Relaxed structures: MnCoW2O8

A uniaxial stress strained MnCoW2O8 along [001]. Positive strain is tensile. Indices refer to the conventional cell of the ordered crystal (P2). The atoms and the rest of the lattice relaxed, so that the only stress is the imposed one.

MnCoW2O8 (P2), -0.75% uniaxial strain along [001], spin-polarized, relaxed in PBEsol (VASP):
{"group": "P2", "cell": {"a": 4.641, "b": 5.684, "c": 4.906, "beta": 90.33}, "sites": [["Co", "1d", 0.5, 0.6575, 0.5], ["Mn", "1c", 0.5, 0.3379, 0], ["O", "2e", 0.2195, 0.1093, 0.1783], ["O", "2e", 0.2226, 0.8911, 0.6782], ["O", "2e", 0.2605, 0.6258, 0.1574], ["O", "2e", 0.2609, 0.378, 0.6512], ["W", "1a", 0, 0.8228, 0], ["W", "1b", 0, 0.1733, 0.5]]}

MnCoW2O8 (P2), -1.5% uniaxial strain along [001], spin-polarized, relaxed in PBEsol (VASP):
{"group": "P2", "cell": {"a": 4.652, "b": 5.698, "c": 4.869, "beta": 90.21}, "sites": [["Co", "1d", 0.5, 0.6579, 0.5], ["Mn", "1c", 0.5, 0.3374, 0], ["O", "2e", 0.2198, 0.1086, 0.1774], ["O", "2e", 0.2228, 0.8919, 0.6772], ["O", "2e", 0.2601, 0.6256, 0.1578], ["O", "2e", 0.2604, 0.3782, 0.6519], ["W", "1a", 0, 0.8219, 0], ["W", "1b", 0, 0.1742, 0.5]]}

MnCoW2O8 (P2), -2.25% uniaxial strain along [001], spin-polarized, relaxed in PBEsol (VASP):
{"group": "P2", "cell": {"a": 4.663, "b": 5.712, "c": 4.832, "beta": 90.09}, "sites": [["Co", "1d", 0.5, 0.6584, 0.5], ["Mn", "1c", 0.5, 0.337, 0], ["O", "2e", 0.2201, 0.1079, 0.1763], ["O", "2e", 0.2229, 0.8927, 0.6762], ["O", "2e", 0.2598, 0.6254, 0.1582], ["O", "2e", 0.26, 0.3784, 0.6526], ["W", "1a", 0, 0.8209, 0], ["W", "1b", 0, 0.175, 0.5]]}

MnCoW2O8 (P2), -2.25% uniaxial strain along [001], other dimensions held, spin-polarized, relaxed in PBEsol (VASP):
{"group": "P2", "cell": {"a": 4.631, "b": 5.67, "c": 4.832, "beta": 90.42}, "sites": [["Co", "1d", 0.5, 0.6579, 0.5], ["Mn", "1c", 0.5, 0.3377, 0], ["O", "2e", 0.2221, 0.1085, 0.1769], ["O", "2e", 0.2246, 0.8922, 0.6767], ["O", "2e", 0.2605, 0.6236, 0.1588], ["O", "2e", 0.2607, 0.38, 0.6537], ["W", "1a", 0, 0.8216, 0], ["W", "1b", 0, 0.1742, 0.5]]}
